Relaxed structures: Na2ThSb2

In Na2ThSb2, every Na atom was replaced by K or Cu. Each began in the structure of Na2ThSb2, and the atoms and the lattice relaxed within its symmetry.

Na2ThSb2 (P-3m1), relaxed in LDA (VASP):
{"group": "P-3m1", "cell": {"a": 4.703, "c": 7.827}, "sites": [["Na", "2d", "1/3", "2/3", 0.3785], ["Sb", "2d", "1/3", "2/3", 0.791], ["Th", "1a", 0, 0, 0]]}

Na2ThSb2 (P-3m1), relaxed in r2SCAN+D3(BJ)-ATM+SOC (our DFT code):
{"group": "P-3m1", "cell": {"a": 4.748, "c": 7.977}, "sites": [["Na", "2d", "1/3", "2/3", 0.3803], ["Sb", "2d", "1/3", "2/3", 0.7884], ["Th", "1a", 0, 0, 0]]}

Na2ThSb2 (P-3m1), relaxed in MS1 (VASP):
{"group": "P-3m1", "cell": {"a": 4.766, "c": 8.014}, "sites": [["Na", "2d", "1/3", "2/3", 0.3761], ["Sb", "2d", "1/3", "2/3", 0.7943], ["Th", "1a", 0, 0, 0]]}

Na2ThSb2 (P-3m1), relaxed in HISS+SOC (our DFT code):
{"group": "P-3m1", "cell": {"a": 4.746, "c": 8.105}, "sites": [["Na", "2d", "1/3", "2/3", 0.3795], ["Sb", "2d", "1/3", "2/3", 0.7903], ["Th", "1a", 0, 0, 0]]}

K2ThSb2 (P-3m1), relaxed in PBEsol (our DFT code):
{"group": "P-3m1", "cell": {"a": 4.868, "c": 9.006}, "sites": [["K", "2d", "1/3", "2/3", 0.3708], ["Sb", "2d", "1/3", "2/3", 0.8259], ["Th", "1a", 0, 0, 0]]}

K2ThSb2 (P-3m1), relaxed in r2SCAN+D3(BJ)-ATM+SOC (our DFT code):
{"group": "P-3m1", "cell": {"a": 4.891, "c": 8.94}, "sites": [["K", "2d", "1/3", "2/3", 0.3795], ["Sb", "2d", "1/3", "2/3", 0.8188], ["Th", "1a", 0, 0, 0]]}

K2ThSb2 (P-3m1), relaxed in MS1 (VASP):
{"group": "P-3m1", "cell": {"a": 4.925, "c": 9.197}, "sites": [["K", "2d", "1/3", "2/3", 0.3671], ["Sb", "2d", "1/3", "2/3", 0.8293], ["Th", "1a", 0, 0, 0]]}

K2ThSb2 (P-3m1), relaxed in HSE06 (our DFT code):
{"group": "P-3m1", "cell": {"a": 4.891, "c": 9.215}, "sites": [["K", "2d", "1/3", "2/3", 0.3696], ["Sb", "2d", "1/3", "2/3", 0.8245], ["Th", "1a", 0, 0, 0]]}

K2ThSb2 (P-3m1), relaxed in HISS+SOC (our DFT code):
{"group": "P-3m1", "cell": {"a": 4.88, "c": 9.244}, "sites": [["K", "2d", "1/3", "2/3", 0.3703], ["Sb", "2d", "1/3", "2/3", 0.8228], ["Th", "1a", 0, 0, 0]]}

Cu2ThSb2 (P-3m1), relaxed in PBEsol (our DFT code):
{"group": "P-3m1", "cell": {"a": 4.382, "c": 6.811}, "sites": [["Cu", "2d", "1/3", "2/3", 0.3002], ["Sb", "2d", "1/3", "2/3", 0.7117], ["Th", "1a", 0, 0, 0]]}

Cu2ThSb2 (P-3m1), relaxed in LDA (VASP):
{"group": "P-3m1", "cell": {"a": 4.351, "c": 6.77}, "sites": [["Cu", "2d", "1/3", "2/3", 0.2999], ["Sb", "2d", "1/3", "2/3", 0.7099], ["Th", "1a", 0, 0, 0]]}

Cu2ThSb2 (P-3m1), relaxed in r2SCAN+D3(BJ)-ATM+SOC (our DFT code):
{"group": "P-3m1", "cell": {"a": 4.399, "c": 6.926}, "sites": [["Cu", "2d", "1/3", "2/3", 0.3199], ["Sb", "2d", "1/3", "2/3", 0.7196], ["Th", "1a", 0, 0, 0]]}

Cu2ThSb2 (P-3m1), relaxed in HSE06 (our DFT code):
{"group": "P-3m1", "cell": {"a": 4.429, "c": 6.98}, "sites": [["Cu", "2d", "1/3", "2/3", 0.3283], ["Sb", "2d", "1/3", "2/3", 0.7271], ["Th", "1a", 0, 0, 0]]}

Cu2ThSb2 (P-3m1), relaxed in HISS+SOC (our DFT code):
{"group": "P-3m1", "cell": {"a": 4.422, "c": 6.995}, "sites": [["Cu", "2d", "1/3", "2/3", 0.3298], ["Sb", "2d", "1/3", "2/3", 0.7271], ["Th", "1a", 0, 0, 0]]}

Cu2ThSb2 (P-3m1), held on the lattice of Na2ThSb2, relaxed in r2SCAN (our DFT code):
{"group": "P-3m1", "cell": {"a": 4.778, "c": 8.03}, "sites": [["Cu", "2d", "1/3", "2/3", 0.1591], ["Sb", "2d", "1/3", "2/3", 0.7942], ["Th", "1a", 0, 0, 0]]}

Cu2ThSb2 (P-3m1), held on the lattice of Na2ThSb2, relaxed in PBEsol (our DFT code):
{"group": "P-3m1", "cell": {"a": 4.742, "c": 7.93}, "sites": [["Cu", "2d", "1/3", "2/3", 0.1552], ["Sb", "2d", "1/3", "2/3", 0.7957], ["Th", "1a", 0, 0, 0]]}

Cu2ThSb2 (P-3m1), held on the lattice of Na2ThSb2, relaxed in r2SCAN+D3(BJ)-ATM+SOC (our DFT code):
{"group": "P-3m1", "cell": {"a": 4.75, "c": 7.973}, "sites": [["Cu", "2d", "1/3", "2/3", 0.1675], ["Sb", "2d", "1/3", "2/3", 0.788], ["Th", "1a", 0, 0, 0]]}

Cu2ThSb2 (P-3m1), held on the lattice of Na2ThSb2, relaxed in MS1 (VASP):
{"group": "P-3m1", "cell": {"a": 4.766, "c": 8.005}, "sites": [["Cu", "2d", "1/3", "2/3", 0.1545], ["Sb", "2d", "1/3", "2/3", 0.7995], ["Th", "1a", 0, 0, 0]]}

Cu2ThSb2 (P-3m1), held on the lattice of Na2ThSb2, relaxed in HSE06 (our DFT code):
{"group": "P-3m1", "cell": {"a": 4.756, "c": 8.05}, "sites": [["Cu", "2d", "1/3", "2/3", 0.1875], ["Sb", "2d", "1/3", "2/3", 0.7914], ["Th", "1a", 0, 0, 0]]}

Cu2ThSb2 (P-3m1), held on the lattice of Na2ThSb2, relaxed in HISS+SOC (our DFT code):
{"group": "P-3m1", "cell": {"a": 4.749, "c": 8.099}, "sites": [["Cu", "2d", "1/3", "2/3", 0.2069], ["Sb", "2d", "1/3", "2/3", 0.7855], ["Th", "1a", 0, 0, 0]]}
